Relaxed structures: Cu2HgSnSe4

In Cu2HgSnSe4, one Cu atom in 8 was replaced by Ti, Cr or Ru. All runs used one cell of 32 atoms, in which the atoms and the lattice relaxed.

Ti substituting for Cu in Cu2HgSnSe4 (I-42m), 1 in 8, relaxed in r2SCAN:
{"group": "I-4", "cell": {"a": 8.334, "c": 23.401}, "sites": [["Cu", "2a", 0, 0, 0], ["Cu", "2b", 0, 0, 0.5], ["Cu", "2c", 0, 0.5, 0.25], ["Cu", "4e", 0, 0, 0.255], ["Cu", "4f", 0, 0.5, 0.5004], ["Hg", "8g", 0.2272, 0.7552, 0.3807], ["Se", "8g", 0.0013, 0.7498, 0.0525], ["Se", "8g", 0.0063, 0.2526, 0.3038], ["Se", "8g", 0.0075, 0.7515, 0.8037], ["Se", "8g", 0.0101, 0.7503, 0.5527], ["Sn", "8g", 0.245, 0.7518, 0.1243], ["Ti", "2d", 0, 0.5, 0.75]]}

Ti substituting for Cu in Cu2HgSnSe4 (I-42m), 1 in 8, relaxed in PBEsol:
{"group": "I-4", "cell": {"a": 8.268, "c": 23.208}, "sites": [["Cu", "2a", 0, 0, 0], ["Cu", "2b", 0, 0, 0.5], ["Cu", "2c", 0, 0.5, 0.25], ["Cu", "4e", 0, 0, 0.2545], ["Cu", "4f", 0, 0.5, 0.0002], ["Hg", "8g", 0.23, 0.7559, 0.3796], ["Se", "8g", 0.0017, 0.2498, 0.052], ["Se", "8g", 0.0043, 0.2524, 0.3028], ["Se", "8g", 0.007, 0.7498, 0.5517], ["Se", "8g", 0.0082, 0.7526, 0.8032], ["Sn", "8g", 0.2458, 0.7505, 0.1239], ["Ti", "2d", 0, 0.5, 0.75]]}

Cr substituting for Cu in Cu2HgSnSe4 (I-42m), 1 in 8, spin-polarized, relaxed in r2SCAN:
{"group": "I-4", "cell": {"a": 8.33, "c": 23.112}, "sites": [["Cr", "2d", 0, 0.5, 0.75], ["Cu", "2a", 0, 0, 0], ["Cu", "2b", 0, 0, 0.5], ["Cu", "2c", 0, 0.5, 0.25], ["Cu", "4e", 0, 0, 0.2519], ["Cu", "4f", 0, 0.5, 0.5015], ["Hg", "8g", 0.243, 0.7491, 0.377], ["Se", "8g", 0.0051, 0.2405, 0.8072], ["Se", "8g", 0.0067, 0.7485, 0.0525], ["Se", "8g", 0.0076, 0.7509, 0.5541], ["Se", "8g", 0.0078, 0.2509, 0.304], ["Sn", "8g", 0.2477, 0.7479, 0.1238]]}

Cr substituting for Cu in Cu2HgSnSe4 (I-42m), 1 in 8, spin-polarized, relaxed in PBEsol:
{"group": "I-4", "cell": {"a": 8.26, "c": 22.953}, "sites": [["Cr", "2d", 0, 0.5, 0.75], ["Cu", "2a", 0, 0, 0], ["Cu", "2b", 0, 0, 0.5], ["Cu", "2c", 0, 0.5, 0.25], ["Cu", "4e", 0, 0, 0.252], ["Cu", "4f", 0, 0.5, 0.501], ["Hg", "8g", 0.2433, 0.7495, 0.3767], ["Se", "8g", 0.0023, 0.2428, 0.8053], ["Se", "8g", 0.0041, 0.7491, 0.0519], ["Se", "8g", 0.0049, 0.7505, 0.5532], ["Se", "8g", 0.0055, 0.2511, 0.3031], ["Sn", "8g", 0.2482, 0.2517, 0.3761]]}

Ru substituting for Cu in Cu2HgSnSe4 (I-42m), 1 in 8, relaxed in r2SCAN:
{"group": "I-4", "cell": {"a": 8.348, "c": 22.885}, "sites": [["Cu", "2a", 0, 0, 0], ["Cu", "2b", 0, 0, 0.5], ["Cu", "2c", 0, 0.5, 0.25], ["Cu", "4e", 0, 0, 0.2524], ["Cu", "4f", 0, 0.5, 0], ["Hg", "8g", 0.2421, 0.7535, 0.3773], ["Ru", "2d", 0, 0.5, 0.75], ["Se", "8g", 0.0028, 0.7501, 0.8005], ["Se", "8g", 0.0042, 0.7508, 0.0534], ["Se", "8g", 0.0074, 0.2513, 0.3038], ["Se", "8g", 0.0108, 0.7494, 0.5539], ["Sn", "8g", 0.246, 0.7535, 0.1259]]}

Ru substituting for Cu in Cu2HgSnSe4 (I-42m), 1 in 8, relaxed in PBEsol:
{"group": "I-4", "cell": {"a": 8.264, "c": 22.843}, "sites": [["Cu", "2a", 0, 0, 0], ["Cu", "2b", 0, 0, 0.5], ["Cu", "2c", 0, 0.5, 0.25], ["Cu", "4e", 0, 0, 0.2518], ["Cu", "4f", 0, 0.5, 0.5005], ["Hg", "8g", 0.2398, 0.7531, 0.3771], ["Ru", "2d", 0, 0.5, 0.75], ["Se", "8g", 0.0013, 0.7503, 0.0523], ["Se", "8g", 0.0064, 0.7491, 0.8005], ["Se", "8g", 0.0065, 0.2509, 0.3028], ["Se", "8g", 0.0084, 0.7499, 0.5533], ["Sn", "8g", 0.2454, 0.7541, 0.1255]]}
